Relaxed structures: Mo2B

Biaxial strain was applied to Mo2B in the (001) plane. Positive strain is tensile. The atoms and the rest of the lattice relaxed, so that the only stress is the imposed one.

Mo2B (I4/mcm), -2% biaxial strain in the (001) plane, relaxed in r2SCAN (VASP):
{"group": "I4/mcm", "cell": {"a": 5.434, "c": 4.845}, "sites": [["B", "4a", 0, 0, 0.25], ["Mo", "8h", 0.1698, 0.3302, 0.5]]}

Mo2B (I4/mcm), -2% biaxial strain in the (001) plane, relaxed in PBEsol (GPAW):
{"group": "I4/mcm", "cell": {"a": 5.394, "c": 4.813}, "sites": [["B", "4a", 0, 0, 0.25], ["Mo", "8h", 0.1694, 0.3306, 0.5]]}

Mo2B (I4/mcm), -1% biaxial strain in the (001) plane, relaxed in r2SCAN (VASP):
{"group": "I4/mcm", "cell": {"a": 5.49, "c": 4.798}, "sites": [["B", "4a", 0, 0, 0.25], ["Mo", "8h", 0.1696, 0.3304, 0.5]]}

Mo2B (I4/mcm), -1% biaxial strain in the (001) plane, relaxed in PBEsol (GPAW):
{"group": "I4/mcm", "cell": {"a": 5.449, "c": 4.767}, "sites": [["B", "4a", 0, 0, 0.25], ["Mo", "8h", 0.1692, 0.3308, 0.5]]}

Mo2B (I4/mcm), +2% biaxial strain in the (001) plane, relaxed in r2SCAN (VASP):
{"group": "I4/mcm", "cell": {"a": 5.656, "c": 4.677}, "sites": [["B", "4a", 0, 0, 0.25], ["Mo", "8h", 0.1697, 0.3303, 0.5]]}

Mo2B (I4/mcm), +2% biaxial strain in the (001) plane, relaxed in PBEsol (GPAW):
{"group": "I4/mcm", "cell": {"a": 5.614, "c": 4.645}, "sites": [["B", "4a", 0, 0, 0.25], ["Mo", "8h", 0.169, 0.331, 0.5]]}

Mo2B (I4/mcm), +2% biaxial strain in the (001) plane, other dimensions held, relaxed in r2SCAN (VASP):
{"group": "I4/mcm", "cell": {"a": 5.656, "c": 4.755}, "sites": [["B", "4a", 0, 0, 0.25], ["Mo", "8h", 0.1701, 0.3299, 0.5]]}

Mo2B (I4/mcm), +2% biaxial strain in the (001) plane, other dimensions held, relaxed in PBEsol (GPAW):
{"group": "I4/mcm", "cell": {"a": 5.614, "c": 4.723}, "sites": [["B", "4a", 0, 0, 0.25], ["Mo", "8h", 0.1694, 0.3306, 0.5]]}
